Relaxed structures: W3Mo3Ru7

One point defect at a time was put into W3Mo3Ru7: Mo vacancy (next to 2 Mo and 6 Ru); Ru vacancy (next to 3 Mo, 5 Ru and 4 W). The perfect cell has 52 atoms. Its lattice was held, and the atoms relaxed.

W3Mo3Ru7 (R3m), relaxed in r2SCAN:
{"group": "R3m", "cell": {"a": 5.041, "c": 26.314}, "sites": [["Mo", "3a", 0, 0, 0.4535], ["Mo", "3a", 0, 0, 0.5462], ["Mo", "3a", 0, 0, 0.6481], ["Ru", "3a", 0, 0, 0.0003], ["Ru", "9b", 0.0092, 0.5046, 0.4117], ["Ru", "9b", 0.1709, 0.3418, 0.9219], ["W", "3a", 0, 0, 0.1637], ["W", "3a", 0, 0, 0.351], ["W", "3a", 0, 0, 0.8366]]}

W3Mo3Ru7 (R3m), relaxed in PBEsol:
{"group": "R3m", "cell": {"a": 5.016, "c": 26.22}, "sites": [["Mo", "3a", 0, 0, 0.4535], ["Mo", "3a", 0, 0, 0.5463], ["Mo", "3a", 0, 0, 0.6484], ["Ru", "3a", 0, 0, 0.0003], ["Ru", "9b", 0.0083, 0.5042, 0.4117], ["Ru", "9b", 0.1705, 0.3411, 0.9219], ["W", "3a", 0, 0, 0.164], ["W", "3a", 0, 0, 0.3507], ["W", "3a", 0, 0, 0.8363]]}

A neutral Mo vacancy (next to 2 Mo and 6 Ru) in W3Mo3Ru7 (R3m), 52-atom cell, relaxed in r2SCAN:
{"group": "R3m", "cell": {"a": 10.082, "c": 26.314}, "sites": [["Mo", "3a", 0, 0, 0.3574], ["Mo", "3a", 0, 0, 0.5363], ["Mo", "9b", 0.0084, 0.5042, 0.3531], ["Mo", "9b", 0.1681, 0.3363, 0.7875], ["Mo", "9b", 0.169, 0.3379, 0.8806], ["Ru", "3a", 0, 0, 0.0017], ["Ru", "9b", 0.0808, 0.1616, 0.2585], ["Ru", "9b", 0.0855, 0.1711, 0.0796], ["Ru", "9b", 0.1614, 0.0807, 0.7454], ["Ru", "9b", 0.1696, 0.3393, 0.3325], ["Ru", "9b", 0.1708, 0.0854, 0.9227], ["Ru", "18c", 0.004, 0.2503, 0.5858], ["Ru", "18c", 0.0877, 0.4162, 0.0785], ["W", "3a", 0, 0, 0.1658], ["W", "3a", 0, 0, 0.6417], ["W", "3a", 0, 0, 0.8372], ["W", "9b", 0.0051, 0.5026, 0.8361], ["W", "9b", 0.0122, 0.5061, 0.6481], ["W", "9b", 0.1694, 0.3388, 0.4959]]}

A neutral Mo vacancy (next to 2 Mo and 6 Ru) in W3Mo3Ru7 (R3m), 52-atom cell, relaxed in PBEsol:
{"group": "R3m", "cell": {"a": 10.032, "c": 26.22}, "sites": [["Mo", "3a", 0, 0, 0.036], ["Mo", "3a", 0, 0, 0.8567], ["Mo", "9b", 0.0062, 0.5031, 0.8527], ["Mo", "9b", 0.1676, 0.3351, 0.2874], ["Mo", "9b", 0.1682, 0.3365, 0.3804], ["Ru", "3a", 0, 0, 0.5014], ["Ru", "9b", 0.081, 0.162, 0.7577], ["Ru", "9b", 0.0854, 0.1707, 0.5794], ["Ru", "9b", 0.1619, 0.081, 0.245], ["Ru", "9b", 0.169, 0.338, 0.8326], ["Ru", "9b", 0.1705, 0.0853, 0.4227], ["Ru", "18c", 0.0036, 0.25, 0.0863], ["Ru", "18c", 0.0873, 0.4164, 0.5788], ["W", "3a", 0, 0, 0.1428], ["W", "3a", 0, 0, 0.3367], ["W", "3a", 0, 0, 0.6657], ["W", "9b", 0.0046, 0.5023, 0.3358], ["W", "9b", 0.0077, 0.5039, 0.1485], ["W", "9b", 0.169, 0.338, 0.9965]]}

A neutral Ru vacancy (next to 3 Mo, 5 Ru and 4 W) in W3Mo3Ru7 (R3m), 52-atom cell, relaxed in r2SCAN:
51
Lattice="-5.0409 8.7312 0 -5.0409 -8.7312 0 0 5.8208 8.7713" pbc="T T T"
Ru -7.539 -4.261 0.005
Ru -5.121 -0.072 0.005
Ru -2.873 -4.162 0.199
W -5.158 -5.874 0.419
W -7.561 -1.456 0.427
W -2.533 -1.327 0.419
W -4.908 2.833 0.467
Ru -6.047 -3.706 2.041
Ru -4.855 -1.641 2.041
Ru -8.819 0.751 1.953
Ru -3.77 0.761 2.008
Ru -2.544 2.884 2.008
Ru -5.06 7.262 1.953
Ru -6.343 0.669 2.118
Ru -7.602 2.922 2.072
Ru -6.331 5.122 2.072
Ru -3.751 5.158 2.118
Ru -1.286 0.742 2.277
Mo -4.994 -5.802 3.146
Mo -2.514 -1.505 3.146
Mo -5.071 2.927 3.144
Mo -7.592 -1.437 3.152
W -5.032 0.006 4.321
W -7.613 4.395 4.258
W -2.521 4.355 4.321
W -4.981 -2.945 4.418
W -7.573 1.412 4.442
W -5.009 5.853 4.442
W -5.055 8.74 4.39
W -2.519 1.454 4.485
Mo -5.04 2.91 5.56
Mo -7.537 7.271 5.606
Mo -2.537 7.285 5.595
Mo -5.024 11.622 5.606
Ru -5.017 -1.444 6.575
Ru -7.534 2.926 6.568
Ru -6.301 5.062 6.568
Ru -1.258 5.067 6.575
Ru -3.77 0.69 6.667
Ru -2.483 2.92 6.667
Ru -5.064 7.308 6.725
Ru -3.82 9.462 6.725
Ru -6.267 0.703 6.794
Ru -3.743 5.076 6.794
Ru -8.78 5.069 6.864
Ru -6.313 9.465 7.129
Mo -5.01 2.893 8.271
Mo -7.55 7.315 8.32
Mo -2.488 7.257 8.267
Mo -5.069 11.613 8.32
Ru -0.098 5.878 8.758

A neutral Ru vacancy (next to 3 Mo, 5 Ru and 4 W) in W3Mo3Ru7 (R3m), 52-atom cell, relaxed in PBEsol:
51
Lattice="-5.0159 8.6878 0 -5.0159 -8.6878 0 0 5.7919 8.74" pbc="T T T"
Ru -7.496 -4.285 0.002
Ru -5.053 -0.054 0.002
Ru -2.901 -4.117 0.196
W -5.115 -5.85 0.42
W -7.53 -1.444 0.427
W -2.508 -1.333 0.42
W -4.874 2.814 0.465
Ru -6.032 -3.683 2.022
Ru -4.842 -1.623 2.022
Ru -8.763 0.739 1.973
Ru -3.742 0.75 2.031
Ru -7.568 2.915 2.049
Ru -2.52 2.866 2.031
Ru -6.309 5.096 2.049
Ru -5.021 7.219 1.973
Ru -6.303 0.68 2.086
Ru -3.74 5.118 2.086
Ru -1.277 0.737 2.232
Mo -4.968 -5.769 3.138
Mo -2.504 -1.501 3.138
Mo -7.531 -1.444 3.134
Mo -5.05 2.916 3.135
W -5.005 -0.001 4.304
W -2.501 4.335 4.304
W -7.57 4.371 4.257
W -4.949 -2.935 4.397
W -7.531 1.417 4.415
W -4.993 5.814 4.415
W -5.036 8.7 4.368
W -2.496 1.441 4.476
Mo -5.011 2.893 5.544
Mo -7.507 7.242 5.592
Mo -2.523 7.249 5.568
Mo -5.01 11.568 5.592
Ru -4.997 -1.44 6.576
Ru -7.498 2.91 6.575
Ru -6.27 5.039 6.575
Ru -1.251 5.047 6.576
Ru -6.25 0.685 6.741
Ru -3.761 0.695 6.657
Ru -2.483 2.91 6.657
Ru -3.718 5.071 6.741
Ru -5.043 7.277 6.685
Ru -3.808 9.417 6.685
Ru -8.734 5.042 6.821
Ru -6.291 9.424 7.107
Mo -5.03 2.904 8.236
Mo -2.485 7.227 8.238
Mo -7.515 7.26 8.293
Mo -5.029 11.566 8.293
Ru -0.078 5.837 8.734
